Tetragonal HfTi5Cr2N8 from first principles

This crystal was derived from Ti3CrN4 (P4/mmm; itself made from TiN by substitution) by replacing 16.7% of the Ti by Hf in an ordered pattern.

VASP relaxed the cell in r2SCAN, with PBE PAW potentials (N, Ti_sv, Cr, Hf_pv), a 520 eV cutoff, Gaussian smearing of 0.1 eV. A copy was also relaxed with PBEsol (VASP) and the machine-learned potential PET-OMat-S.

Computing times, on virtual CPUs of a shared Intel Xeon server
Method | k-points | One run
r2SCAN (VASP) | 7×7×7 | 3 min on 16 CPUs
PBEsol (VASP) | 7×7×7 | 2.7 min on 8 CPUs
SCAN (VASP) | 7×7×7 | 9.5 min on 8 CPUs
PET-OMat-S | n/a | under 1 s on 1 CPU
One run is the wall time to compute the 16-atom cell from scratch, at fixed geometry with those k-points, plus any analysis of its bands, orbitals and charges, which differs between methods.

r2SCAN tends to overstate a metal's moments. Bulk HfTi5Cr2N8 was computed with parallel spins. At its relaxed geometry under PBEsol, one antiparallel start ends about 40 meV per magnetic atom lower, so the moment, gap and stability given are not the ground state's. That test may not hold for r2SCAN, which finds much larger moments.

Tetragonal, I4/mmm (No. 139), with a = 4.278 Å, c = 17.009 Å
N 4e (0, 0, 0.1284), 4e (0, 0, 0.3722), 4d (0, 1/2, 1/4), 4c (0, 1/2, 0)
Hf 2a (0, 0, 0)
Ti 2b (0, 0, 1/2), 8g (0, 1/2, 0.1301)
Cr 4e (0, 0, 0.2495)

Property | r2SCAN | PBEsol | PET-OMat-S
Formation energy (eV/atom) | −1.668 | −1.594 | −1.436
Spin moment per atom (μB) | 0.31 | 0.27 | n/a
Volume per atom (Å³) | 9.73 | 9.44 | 9.77
Bulk modulus (GPa) | n/a | n/a | 245

It has no band gap in r2SCAN, and the states at the Fermi level are mainly Ti d and Cr d. SCAN in the program VASP disagrees on the spin moment per atom, giving 0.06 μB.

At 0 K, PET-OMat-S finds no imaginary vibration in a supercell of 64 atoms. Its r2SCAN energy of mixing from Ti3CrN4 and Hf3CrN4 in the P4/mmm structure is +15 meV/atom.